Tetragonal BaTiPb2O6 from first principles

The starting structure is that of BaTiO3 (Pm-3m), with half of the Ti replaced by Pb and half of the Ba replaced by Pb in one ordered arrangement.

VASP relaxed the cell in r2SCAN, with PBE PAW potentials (O, Ti_sv, Ba_sv_GW, Pb_d), a 520 eV cutoff, Gaussian smearing of 0.02 eV. That geometry also served for the hybrid HSEsol (VASP). A copy was also relaxed with PBEsol (VASP).

Computing times, on virtual CPUs of a shared Intel Xeon server
Method | k-points | One run
r2SCAN (VASP) | 6×6×3 | not given
r2SCAN (GPAW) | 6×6×3 | 9.8 min on 8 CPUs
PBEsol (VASP) | 6×6×3 | not given
TASK (GPAW) | 6×6×3 | 7.7 min on 8 CPUs
HSEsol (VASP) | 4×4×2 | not given
One run is the wall time to compute the 10-atom cell from scratch, at fixed geometry with those k-points, plus any analysis of its bands, orbitals and charges, which differs between methods.

Spin-orbit coupling is left out of the properties listed below, though the crystal holds Pb.

Property | Method and value
Band gap (eV) | r2SCAN gives 0.57, HSEsol gives 1.38, PBEsol gives 0.30
Formation energy (eV/atom) | r2SCAN gives −2.238, PBEsol gives −2.090
Volume per atom (Å³) | r2SCAN gives 14.72, PBEsol gives 14.50
Harmonic-mean electron mass (m_e) | r2SCAN gives 0.249, PBEsol gives 0.252

In r2SCAN the gap is indirect; the valence edge is mainly O p; the conduction edge is mainly Pb s and O p.

At 0 K, the machine-learned potential MACE-MPA-0 finds it unstable, with imaginary vibration at the zone centre (down to 74i cm⁻¹).

{"space_group": "P4mm (No. 99)", "abc_angstrom": [4.002, 4.002, 9.19], "angles": [90, 90, 90], "sites": [["O", "1a", 0, 0, 0.2024], ["O", "2c", 0, 0.5, 0.986], ["O", "1a", 0, 0, 0.7684], ["O", "2c", 0, 0.5, 0.4633], ["Ti", "1a", 0, 0, 0.0108], ["Ba", "1b", 0.5, 0.5, 0.2621], ["Pb", "1a", 0, 0, 0.5406], ["Pb", "1b", 0.5, 0.5, 0.8171]]}